Relaxed structures: Ti3Al7

Biaxial strain was applied to Ti3Al7 in the (001) plane. Positive strain is tensile. Indices refer to the conventional cell of the ordered crystal (C2/m). On the cubic axes of the simpler crystal in which Al and Ti aren't told apart, (001) is of the type {320}. The atoms and the rest of the lattice relaxed, so that the only stress is the imposed one.

Ti3Al7 (C2/m), relaxed in r2SCAN (VASP):
{"group": "C2/m", "cell": {"a": 14.48, "b": 3.895, "c": 5.628, "beta": 99.58}, "sites": [["Al", "2c", 0, 0, 0.5], ["Al", "4i", 0.0982, 0.5, 0.7975], ["Al", "4i", 0.1049, 0.5, 0.2934], ["Al", "4i", 0.2047, 0, 0.1028], ["Ti", "2a", 0, 0, 0], ["Ti", "4i", 0.1904, 0, 0.5916]]}

Ti3Al7 (C2/m), -1.2% biaxial strain in the (001) plane, relaxed in r2SCAN (VASP):
{"group": "C2/m", "cell": {"a": 14.307, "b": 3.848, "c": 5.661, "beta": 99.34}, "sites": [["Al", "2c", 0, 0, 0.5], ["Al", "4i", 0.0983, 0.5, 0.7982], ["Al", "4i", 0.1046, 0.5, 0.2934], ["Al", "4i", 0.2044, 0, 0.1028], ["Ti", "2a", 0, 0, 0], ["Ti", "4i", 0.1908, 0, 0.5922]]}

Ti3Al7 (C2/m), -1.2% biaxial strain in the (001) plane, relaxed in PBEsol (GPAW):
{"group": "C2/m", "cell": {"a": 14.296, "b": 3.841, "c": 5.653, "beta": 99.4}, "sites": [["Al", "2c", 0, 0, 0.5], ["Al", "4i", 0.098, 0.5, 0.7984], ["Al", "4i", 0.1049, 0.5, 0.2941], ["Al", "4i", 0.2046, 0, 0.1038], ["Ti", "2a", 0, 0, 0], ["Ti", "4i", 0.1908, 0, 0.5924]]}

Ti3Al7 (C2/m), -2.4% biaxial strain in the (001) plane, relaxed in r2SCAN (VASP):
{"group": "C2/m", "cell": {"a": 14.133, "b": 3.801, "c": 5.699, "beta": 99.1}, "sites": [["Al", "2c", 0, 0, 0.5], ["Al", "4i", 0.0983, 0.5, 0.799], ["Al", "4i", 0.1044, 0.5, 0.2934], ["Al", "4i", 0.2042, 0, 0.1029], ["Ti", "2a", 0, 0, 0], ["Ti", "4i", 0.1912, 0, 0.5931]]}

Ti3Al7 (C2/m), -2.4% biaxial strain in the (001) plane, relaxed in PBEsol (GPAW):
{"group": "C2/m", "cell": {"a": 14.122, "b": 3.794, "c": 5.693, "beta": 99.17}, "sites": [["Al", "2c", 0, 0, 0.5], ["Al", "4i", 0.0982, 0.5, 0.7992], ["Al", "4i", 0.1046, 0.5, 0.2941], ["Al", "4i", 0.2043, 0, 0.1038], ["Ti", "2a", 0, 0, 0], ["Ti", "4i", 0.1912, 0, 0.5931]]}

Ti3Al7 (C2/m), -3.6% biaxial strain in the (001) plane, relaxed in r2SCAN (VASP):
{"group": "C2/m", "cell": {"a": 13.959, "b": 3.755, "c": 5.743, "beta": 98.9}, "sites": [["Al", "2c", 0, 0, 0.5], ["Al", "4i", 0.0985, 0.5, 0.8001], ["Al", "4i", 0.1042, 0.5, 0.2934], ["Al", "4i", 0.2039, 0, 0.1031], ["Ti", "2a", 0, 0, 0], ["Ti", "4i", 0.1915, 0, 0.594]]}

Ti3Al7 (C2/m), -3.6% biaxial strain in the (001) plane, relaxed in PBEsol (GPAW):
{"group": "C2/m", "cell": {"a": 13.948, "b": 3.748, "c": 5.739, "beta": 98.93}, "sites": [["Al", "2c", 0, 0, 0.5], ["Al", "4i", 0.0983, 0.5, 0.8002], ["Al", "4i", 0.1044, 0.5, 0.294], ["Al", "4i", 0.2041, 0, 0.104], ["Ti", "2a", 0, 0, 0], ["Ti", "4i", 0.1916, 0, 0.594]]}

Ti3Al7 (C2/m), -3.6% biaxial strain in the (001) plane, other dimensions held, relaxed in r2SCAN (VASP):
{"group": "C2/m", "cell": {"a": 13.96, "b": 3.755, "c": 5.622, "beta": 99.25}, "sites": [["Al", "2c", 0, 0, 0.5], ["Al", "4i", 0.0985, 0.5, 0.7992], ["Al", "4i", 0.104, 0.5, 0.2934], ["Al", "4i", 0.204, 0, 0.1025], ["Ti", "2a", 0, 0, 0], ["Ti", "4i", 0.1912, 0, 0.5928]]}

Ti3Al7 (C2/m), -3.6% biaxial strain in the (001) plane, other dimensions held, relaxed in PBEsol (GPAW):
{"group": "C2/m", "cell": {"a": 13.949, "b": 3.748, "c": 5.613, "beta": 99.31}, "sites": [["Al", "2c", 0, 0, 0.5], ["Al", "4i", 0.0984, 0.5, 0.7994], ["Al", "4i", 0.1043, 0.5, 0.294], ["Al", "4i", 0.2041, 0, 0.1034], ["Ti", "2a", 0, 0, 0], ["Ti", "4i", 0.1913, 0, 0.5928]]}
